Relaxed structures: RbBr

Hydrostatic pressure was applied to RbBr. The atoms and the lattice relaxed at each pressure.

RbBr (Fm-3m), relaxed in revTPSS (VASP):
{"group": "Fm-3m", "cell": {"a": 7.006}, "sites": [["Br", "4b", 0, 0, 0.5], ["Rb", "4a", 0, 0, 0]]}

RbBr (Fm-3m), at 1 GPa, relaxed in revTPSS (VASP):
{"group": "Fm-3m", "cell": {"a": 6.84}, "sites": [["Br", "4b", 0, 0, 0.5], ["Rb", "4a", 0, 0, 0]]}

RbBr (Fm-3m), at 2 GPa, relaxed in revTPSS (VASP):
{"group": "Fm-3m", "cell": {"a": 6.719}, "sites": [["Br", "4b", 0, 0, 0.5], ["Rb", "4a", 0, 0, 0]]}

RbBr (Fm-3m), at 3 GPa, relaxed in r2SCAN (VASP):
{"group": "Fm-3m", "cell": {"a": 6.596}, "sites": [["Br", "4b", 0, 0, 0.5], ["Rb", "4a", 0, 0, 0]]}

RbBr (Fm-3m), at 3 GPa, relaxed in PBE+SOC (Quantum ESPRESSO):
{"group": "Fm-3m", "cell": {"a": 6.637}, "sites": [["Br", "4b", 0, 0, 0.5], ["Rb", "4a", 0, 0, 0]]}

RbBr (Fm-3m), at 3 GPa, relaxed in revTPSS (VASP):
{"group": "Fm-3m", "cell": {"a": 6.623}, "sites": [["Br", "4b", 0, 0, 0.5], ["Rb", "4a", 0, 0, 0]]}

RbBr (Fm-3m), at 4 GPa, relaxed in r2SCAN (VASP):
{"group": "Fm-3m", "cell": {"a": 6.524}, "sites": [["Br", "4b", 0, 0, 0.5], ["Rb", "4a", 0, 0, 0]]}

RbBr (Fm-3m), at 4 GPa, relaxed in PBE+SOC (Quantum ESPRESSO):
{"group": "Fm-3m", "cell": {"a": 6.557}, "sites": [["Br", "4b", 0, 0, 0.5], ["Rb", "4a", 0, 0, 0]]}

RbBr (Fm-3m), at 4 GPa, relaxed in revTPSS (VASP):
{"group": "Fm-3m", "cell": {"a": 6.544}, "sites": [["Br", "4b", 0, 0, 0.5], ["Rb", "4a", 0, 0, 0]]}
